Trigonal MgPt2Zn2Ga2 from first principles

The starting structure is a calculated one from the Alexandria database (agm004555238).

How was it computed?
Structure relaxed by r2SCAN in our DFT code. Relaxed separately: PBEsol (our DFT code) and the machine-learned potential PET-MAD-S 1.6.

Computing times, on virtual CPUs of a shared AMD EPYC server
Method | k-points | One run
r2SCAN (our DFT code) | 11×11×11 | 97 s on 1 CPU
PBEsol (our DFT code) | 11×11×11 | 61 s on 1 CPU
TM (VASP) | 11×11×11 | not given
SCAN (VASP) | 11×11×11 | not given
HSE06 (our DFT code) | 9×9×9 | 59 s on 12 CPUs
HSE12s (our DFT code) | 9×9×9 | 44 s on 12 CPUs
PET-MAD-S 1.6 | n/a | under 1 s on 1 CPU
One run is the wall time to compute the 7-atom cell from scratch, at fixed geometry with those k-points, plus any analysis of its bands, orbitals and charges, which differs between methods.

The resistivity is only the part that phonons cause in a perfect, ordered crystal, by the Boltzmann equation with harmonic phonons and no thermal expansion. In tests, half of 74 compounds measured 1.1 to 2 times r2SCAN's value, or 1.2 to 2.1 times PBEsol's, in part from their defects. A quarter measured more, carbides often several times as much, and a few about a third less than was computed. Spin-orbit coupling is left out, and can matter with Pt: in tests with Ta, W, Re, Ir and Pt, leaving it out put the resistivity 4 to 36% low. The mean over directions is the inverse of the mean conductivity, and is near a polycrystal's value.

Where are the atoms?
The crystal is trigonal (R-3m). Its primitive cell in POSCAR format:
MgPt2Zn2Ga2
1.0
-4.3298 0 0
2.1649 -3.7497 0
2.1649 1.2499 6.8454
Mg Zn Ga Pt
1 2 2 2
Direct
0 0 0
0.2694 0.1347 0.404
0.7306 0.8653 0.596
0.7981 0.3991 0.1972
0.2019 0.6009 0.8028
0.5177 0.2589 0.7766
0.4823 0.7411 0.2234

What does the calculation predict?
Method | Formation energy (eV/atom) | Volume per atom (Å³) | Resistivity from phonons at 300 K (mean over directions), in μΩ cm | Bulk modulus (GPa)
r2SCAN | −0.579 | 15.88 | 8.6 | n/a
PBEsol | −0.530 | 15.69 | 8.6 | 126
PET-MAD-S 1.6 | −0.585 | 15.90 | n/a | 106

It has no band gap in r2SCAN. It has none in HSE06 or HSE12s either.

What is known of its stability?
At 0 K, r2SCAN finds no imaginary vibration in a supercell of 448 atoms.